Relaxed structures: KCl

In KCl, a fraction x of the K atoms was replaced by Tl. Every composition used one cell of 8 atoms with 4 of these sites, and the atoms and the lattice relaxed.

KTlCl2 (P4/mmm), relaxed in PBE (VASP):
{"group": "P4/mmm", "cell": {"a": 4.569, "c": 6.447}, "sites": [["Cl", "1b", 0, 0, 0.5], ["Cl", "1c", 0.5, 0.5, 0], ["K", "1d", 0.5, 0.5, 0.5], ["Tl", "1a", 0, 0, 0]]}
